Relaxed structures: Ti2Rh

In Ti2Rh, one Rh atom in 9 was replaced by Ag or Au. All runs used one cell of 27 atoms, in which the atoms and the lattice relaxed.

Ti2Rh (I4/mmm), relaxed in TM (VASP):
{"group": "I4/mmm", "cell": {"a": 3.047, "c": 9.784}, "sites": [["Rh", "2a", 0, 0, 0], ["Ti", "4e", 0, 0, 0.3381]]}

Ag substituting for Rh in Ti2Rh (I4/mmm), 1 in 9, relaxed in r2SCAN (our DFT code):
{"group": "I4/mmm", "cell": {"a": 9.182, "c": 9.859}, "sites": [["Ag", "2a", 0, 0, 0], ["Rh", "8h", 0.1666, 0.1666, 0.5], ["Rh", "8i", 0, 0.3329, 0], ["Ti", "4e", 0, 0, 0.3403], ["Ti", "16m", 0.1688, 0.1688, 0.1638], ["Ti", "16n", 0, 0.3338, 0.3392]]}

Ag substituting for Rh in Ti2Rh (I4/mmm), 1 in 9, relaxed in PBEsol (our DFT code):
{"group": "I4/mmm", "cell": {"a": 9.131, "c": 9.738}, "sites": [["Ag", "2a", 0, 0, 0], ["Rh", "8h", 0.1664, 0.1664, 0.5], ["Rh", "8i", 0, 0.3333, 0], ["Ti", "4e", 0, 0, 0.3397], ["Ti", "16m", 0.1688, 0.1688, 0.164], ["Ti", "16n", 0, 0.3337, 0.3386]]}

Ag substituting for Rh in Ti2Rh (I4/mmm), 1 in 9, relaxed in TM (VASP):
{"group": "I4/mmm", "cell": {"a": 9.173, "c": 9.837}, "sites": [["Ag", "2a", 0, 0, 0], ["Rh", "8h", 0.1666, 0.1666, 0.5], ["Rh", "8i", 0, 0.333, 0], ["Ti", "4e", 0, 0, 0.3399], ["Ti", "16m", 0.1686, 0.1686, 0.1639], ["Ti", "16n", 0, 0.3337, 0.3389]]}

Ag substituting for Rh in Ti2Rh (I4/mmm), 1 in 9, relaxed in r2SCAN+rVV10 (our DFT code):
{"group": "I4/mmm", "cell": {"a": 9.157, "c": 9.825}, "sites": [["Ag", "2a", 0, 0, 0], ["Rh", "8h", 0.1666, 0.1666, 0.5], ["Rh", "8i", 0, 0.3329, 0], ["Ti", "4e", 0, 0, 0.3402], ["Ti", "16m", 0.1687, 0.1687, 0.1639], ["Ti", "16n", 0, 0.3338, 0.3391]]}

Ag substituting for Rh in Ti2Rh (I4/mmm), 1 in 9, relaxed in HSE06 (our DFT code):
{"group": "I4/mmm", "cell": {"a": 9.102, "c": 9.945}, "sites": [["Ag", "2a", 0, 0, 0], ["Rh", "8h", 0.1671, 0.1671, 0.5], ["Rh", "8i", 0, 0.3324, 0], ["Ti", "4e", 0, 0, 0.3407], ["Ti", "16m", 0.1687, 0.1687, 0.1648], ["Ti", "16n", 0, 0.334, 0.3393]]}

Au substituting for Rh in Ti2Rh (I4/mmm), 1 in 9, relaxed in r2SCAN (our DFT code):
{"group": "I4/mmm", "cell": {"a": 9.194, "c": 9.832}, "sites": [["Au", "2a", 0, 0, 0], ["Rh", "8h", 0.1664, 0.1664, 0.5], ["Rh", "8i", 0, 0.334, 0], ["Ti", "4e", 0, 0, 0.3387], ["Ti", "16m", 0.1691, 0.1691, 0.1634], ["Ti", "16n", 0, 0.3337, 0.3389]]}

Au substituting for Rh in Ti2Rh (I4/mmm), 1 in 9, relaxed in PBEsol (our DFT code):
{"group": "I4/mmm", "cell": {"a": 9.144, "c": 9.709}, "sites": [["Au", "2a", 0, 0, 0], ["Rh", "8h", 0.1661, 0.1661, 0.5], ["Rh", "8i", 0, 0.3342, 0], ["Ti", "4e", 0, 0, 0.338], ["Ti", "16m", 0.1691, 0.1691, 0.1636], ["Ti", "16n", 0, 0.3336, 0.3384]]}

Au substituting for Rh in Ti2Rh (I4/mmm), 1 in 9, relaxed in TM (VASP):
{"group": "I4/mmm", "cell": {"a": 9.181, "c": 9.804}, "sites": [["Au", "2a", 0, 0, 0], ["Rh", "8h", 0.1664, 0.1664, 0.5], ["Rh", "8i", 0, 0.3338, 0], ["Ti", "4e", 0, 0, 0.3385], ["Ti", "16m", 0.1689, 0.1689, 0.1635], ["Ti", "16n", 0, 0.3337, 0.3386]]}

Au substituting for Rh in Ti2Rh (I4/mmm), 1 in 9, relaxed in r2SCAN+rVV10 (our DFT code):
{"group": "I4/mmm", "cell": {"a": 9.168, "c": 9.798}, "sites": [["Au", "2a", 0, 0, 0], ["Rh", "8h", 0.1664, 0.1664, 0.5], ["Rh", "8i", 0, 0.3339, 0], ["Ti", "4e", 0, 0, 0.3386], ["Ti", "16m", 0.1691, 0.1691, 0.1634], ["Ti", "16n", 0, 0.3337, 0.3388]]}

Au substituting for Rh in Ti2Rh (I4/mmm), 1 in 9, relaxed in HSE06 (our DFT code):
{"group": "I4/mmm", "cell": {"a": 9.097, "c": 9.947}, "sites": [["Au", "2a", 0, 0, 0], ["Rh", "8h", 0.167, 0.167, 0.5], ["Rh", "8i", 0, 0.3326, 0], ["Ti", "4e", 0, 0, 0.3396], ["Ti", "16m", 0.1691, 0.1691, 0.1647], ["Ti", "16n", 0, 0.3338, 0.339]]}
